Computed properties of YTaCu (I4mm)

This crystal was derived from YTaAu (I4mm; itself made from Zr2Au by substitution) by replacing Au by Cu.

How was it computed?
We optimised the atoms and lattice with plane-wave PBEsol in GPAW, keeping the symmetry. For comparison we relaxed it with the machine-learned potential SevenNet-l3i5.

Computing times, on virtual CPUs of a shared server
Method | k-points | One run
PBEsol (GPAW) | 11×11×11 | 3.1 min on 2 CPUs
SevenNet-l3i5 | n/a | under 1 s on 1 CPU
One run is the wall time to compute the 3-atom cell from scratch, at fixed geometry with those k-points, plus any analysis of its bands, orbitals and charges, which differs between methods.

The density of states is a broadened average over interpolated bands, and can be 20% or more from the value at the Fermi level itself. The Fermi velocity is from interpolated bands, which at times puts it 10 to 20% too low.

What does the calculation predict?
Property | Method and value
Formation energy (eV/atom) | PBEsol gives 0.146, SevenNet-l3i5 gives 0.155
Volume per atom (Å³) | PBEsol gives 18.94, SevenNet-l3i5 gives 19.79
Bulk modulus (GPa) | SevenNet-l3i5 gives 79
Density of states at E_F (states/eV per atom) | PBEsol gives 0.60
Mean Fermi velocity (10⁵ m/s) | PBEsol gives 3.4

It has no band gap in PBEsol.

What is known of its stability?
At 0 K, SevenNet-l3i5 finds a vibration that is very soft or unstable. In PBEsol it is unstable against its elements.

Where are the atoms?
The crystal is tetragonal (I4mm). Its primitive cell in JSON:
{"lattice_angstrom": [[0.0, 0.0, 3.1493], [0.0, -3.1493, 0.0], [5.7299, 1.5747, 1.5747]], "species": ["Y", "Ta", "Cu"], "fractional": [[0.6624, 0.3376, 0.6753], [0.3565, 0.6435, 0.287], [0.9811, 0.0189, 0.0377]]}